Relaxed structures: MgSiN2

The crystal structure of MgSiN2 was changed from Pna21 to R-3m or I-42d. The composition was held, and the atoms and the lattice relaxed within each structure's symmetry.

MgSiN2 (Pna21), relaxed in r2SCAN+D3(BJ) (VASP):
{"group": "Pna2_1", "cell": {"a": 5.249, "b": 6.428, "c": 4.961}, "sites": [["Mg", "4a", 0.0841, 0.6228, 0.9878], ["N", "4a", 0.0488, 0.0958, 0.348], ["N", "4a", 0.1086, 0.6552, 0.4101], ["Si", "4a", 0.0705, 0.1255, 0.0001]]}

MgSiN2 (I-42d), relaxed in PBEsol (VASP):
{"group": "I-42d", "cell": {"a": 4.609, "c": 7.994}, "sites": [["Mg", "4a", 0, 0, 0], ["N", "8d", 0.1881, 0.75, 0.625], ["Si", "4b", 0, 0, 0.5]]}

MgSiN2 (I-42d), relaxed in r2SCAN+D3(BJ) (VASP):
{"group": "I-42d", "cell": {"a": 4.575, "c": 7.967}, "sites": [["Mg", "4a", 0, 0, 0], ["N", "8d", 0.1885, 0.75, 0.625], ["Si", "4b", 0, 0, 0.5]]}
